Relaxed structures: Ta2CrPd9

One point defect at a time was put into Ta2CrPd9: Pd vacancy (site 1 of 4); Pd vacancy (site 2 of 4). The perfect cell has 24 atoms. Its lattice was held, and the atoms relaxed.

Ta2CrPd9 (P4/mmm), spin-polarized, relaxed in PBEsol (our DFT code):
{"group": "P4/mmm", "cell": {"a": 3.903, "c": 11.676}, "sites": [["Cr", "1a", 0, 0, 0], ["Pd", "1c", 0.5, 0.5, 0], ["Pd", "2e", 0, 0.5, 0.5], ["Pd", "2h", 0.5, 0.5, 0.3362], ["Pd", "4i", 0, 0.5, 0.1704], ["Ta", "2g", 0, 0, 0.3255]]}

A neutral Pd vacancy (site 1 of 4) in Ta2CrPd9 (P4/mmm), 24-atom cell, spin-polarized, relaxed in PBEsol (our DFT code):
{"group": "I4/mmm", "cell": {"a": 5.519, "c": 23.353}, "sites": [["Cr", "4c", 0, 0.5, 0], ["Pd", "2b", 0, 0, 0.5], ["Pd", "4e", 0, 0, 0.1671], ["Pd", "4e", 0, 0, 0.3318], ["Pd", "8f", 0.25, 0.25, 0.25], ["Pd", "16m", 0.2498, 0.2498, 0.0843], ["Ta", "8g", 0, 0.5, 0.1619]]}

A neutral Pd vacancy (site 1 of 4) in Ta2CrPd9 (P4/mmm), 24-atom cell, spin-polarized, relaxed in r2SCAN (VASP):
{"group": "I4/mmm", "cell": {"a": 5.565, "c": 23.586}, "sites": [["Cr", "4c", 0, 0.5, 0], ["Pd", "2b", 0, 0, 0.5], ["Pd", "4e", 0, 0, 0.1677], ["Pd", "4e", 0, 0, 0.3312], ["Pd", "8f", 0.25, 0.25, 0.25], ["Pd", "16m", 0.2499, 0.2499, 0.4146], ["Ta", "8g", 0, 0.5, 0.1619]]}

A neutral Pd vacancy (site 2 of 4) in Ta2CrPd9 (P4/mmm), 24-atom cell, spin-polarized, relaxed in PBEsol (our DFT code):
{"group": "Fmmm", "cell": {"a": 7.805, "b": 7.805, "c": 23.353}, "sites": [["Cr", "8d", 0.25, 0, 0.25], ["Pd", "4b", 0, 0, 0.5], ["Pd", "8c", 0, 0.25, 0.25], ["Pd", "8e", 0.25, 0.25, 0], ["Pd", "8i", 0, 0, 0.1641], ["Pd", "8i", 0, 0, 0.3369], ["Pd", "16j", 0.25, 0.25, 0.1639], ["Pd", "16m", 0, 0.2426, 0.0805], ["Ta", "16n", 0.2489, 0, 0.0858]]}

A neutral Pd vacancy (site 2 of 4) in Ta2CrPd9 (P4/mmm), 24-atom cell, spin-polarized, relaxed in r2SCAN (VASP):
{"group": "Fmmm", "cell": {"a": 7.87, "b": 7.87, "c": 23.586}, "sites": [["Cr", "8d", 0.25, 0, 0.25], ["Pd", "4b", 0, 0, 0.5], ["Pd", "8c", 0, 0.25, 0.25], ["Pd", "8e", 0.25, 0.25, 0], ["Pd", "8i", 0, 0, 0.1634], ["Pd", "8i", 0, 0, 0.338], ["Pd", "16j", 0.25, 0.25, 0.1629], ["Pd", "16m", 0, 0.2409, 0.0796], ["Ta", "16n", 0.2491, 0, 0.0861]]}
